Relaxed structures: BeO

Biaxial strain was applied to BeO in the (10-10) plane. Positive strain is tensile. The atoms and the rest of the lattice relaxed, so that the only stress is the imposed one.

BeO (P63mc), +0.8% biaxial strain in the (10-10) plane, relaxed in PBEsol (VASP):
{"group": "Cmc2_1", "cell": {"a": 2.718, "b": 4.651, "c": 4.413}, "sites": [["Be", "4a", 0, 0.3332, 0.5002], ["O", "4a", 0, 0.3324, 0.8773]]}

BeO (P63mc), +1.6% biaxial strain in the (10-10) plane, relaxed in PBEsol (VASP):
{"group": "Cmc2_1", "cell": {"a": 2.739, "b": 4.634, "c": 4.448}, "sites": [["Be", "4a", 0, 0.3331, 0.5004], ["O", "4a", 0, 0.3314, 0.8771]]}

BeO (P63mc), +2.4% biaxial strain in the (10-10) plane, relaxed in PBEsol (VASP):
{"group": "Cmc2_1", "cell": {"a": 2.761, "b": 4.617, "c": 4.483}, "sites": [["Be", "4a", 0, 0.333, 0.9995], ["O", "4a", 0, 0.3305, 0.623]]}

BeO (P63mc), +2.4% biaxial strain in the (10-10) plane, other dimensions held, relaxed in PBEsol (VASP):
{"group": "Cmc2_1", "cell": {"a": 2.761, "b": 4.67, "c": 4.483}, "sites": [["Be", "4a", 0, 0.3332, 0.9998], ["O", "4a", 0, 0.3315, 0.6227]]}
